Relaxed structures: GaAlO3

In GaAlO3, one Al atom in 8 was replaced by Si, Sn or Pb. All runs used one cell of 40 atoms, in which the atoms and the lattice relaxed.

Si substituting for Al in GaAlO3 (R-3), 1 in 8, relaxed in PBE (Quantum ESPRESSO):
{"group": "R3", "cell": {"a": 9.896, "c": 13.505}, "sites": [["Al", "3a", 0, 0, 0.1524], ["Al", "9b", 0.0006, 0.5015, 0.1524], ["Al", "9b", 0.0016, 0.4999, 0.8484], ["Ga", "3a", 0, 0, 0.3603], ["Ga", "3a", 0, 0, 0.632], ["Ga", "9b", 0.0018, 0.5002, 0.6399], ["Ga", "9b", 0.0034, 0.5004, 0.3633], ["O", "9b", 0.0049, 0.8496, 0.2469], ["O", "9b", 0.0072, 0.3532, 0.2485], ["O", "9b", 0.0119, 0.8232, 0.5806], ["O", "9b", 0.0162, 0.1776, 0.0869], ["O", "9b", 0.0174, 0.6792, 0.086], ["O", "9b", 0.151, 0.0085, 0.7559], ["O", "9b", 0.1596, 0.4827, 0.0877], ["O", "9b", 0.1644, 0.1527, 0.9073], ["Si", "3a", 0, 0, 0.8438]]}

Sn substituting for Al in GaAlO3 (R-3), 1 in 8, relaxed in PBE (Quantum ESPRESSO):
{"group": "R3", "cell": {"a": 10.019, "c": 13.563}, "sites": [["Al", "3a", 0, 0, 0.1503], ["Al", "9b", 0.0014, 0.5016, 0.8492], ["Al", "9b", 0.0102, 0.5045, 0.1512], ["Ga", "3a", 0, 0, 0.3573], ["Ga", "3a", 0, 0, 0.6355], ["Ga", "9b", 0.164, 0.8304, 0.6959], ["Ga", "9b", 0.1674, 0.3416, 0.9755], ["O", "9b", 0.0048, 0.349, 0.2437], ["O", "9b", 0.007, 0.8531, 0.2463], ["O", "9b", 0.0085, 0.8303, 0.5781], ["O", "9b", 0.0181, 0.1778, 0.0851], ["O", "9b", 0.0184, 0.6771, 0.0887], ["O", "9b", 0.1525, 0.6864, 0.5862], ["O", "9b", 0.1641, 0.4837, 0.0845], ["O", "9b", 0.1655, 0.0108, 0.7487], ["Sn", "3a", 0, 0, 0.8579]]}

Pb substituting for Al in GaAlO3 (R-3), 1 in 8, spin-polarized, relaxed in PBE (Quantum ESPRESSO):
{"group": "R3", "cell": {"a": 10.049, "c": 13.55}, "sites": [["Al", "3a", 0, 0, 0.1497], ["Al", "9b", 0.0114, 0.5049, 0.1509], ["Al", "9b", 0.1655, 0.832, 0.1832], ["Ga", "3a", 0, 0, 0.3571], ["Ga", "3a", 0, 0, 0.6409], ["Ga", "9b", 0.0016, 0.5046, 0.3636], ["Ga", "9b", 0.1688, 0.3444, 0.9758], ["O", "9b", 0.0025, 0.3469, 0.2417], ["O", "9b", 0.0071, 0.8336, 0.5771], ["O", "9b", 0.0082, 0.8547, 0.2457], ["O", "9b", 0.0175, 0.1769, 0.0829], ["O", "9b", 0.0196, 0.6773, 0.0894], ["O", "9b", 0.1384, 0.688, 0.5878], ["O", "9b", 0.1646, 0.4837, 0.0834], ["O", "9b", 0.1691, 0.0122, 0.7457], ["Pb", "3a", 0, 0, 0.871]]}
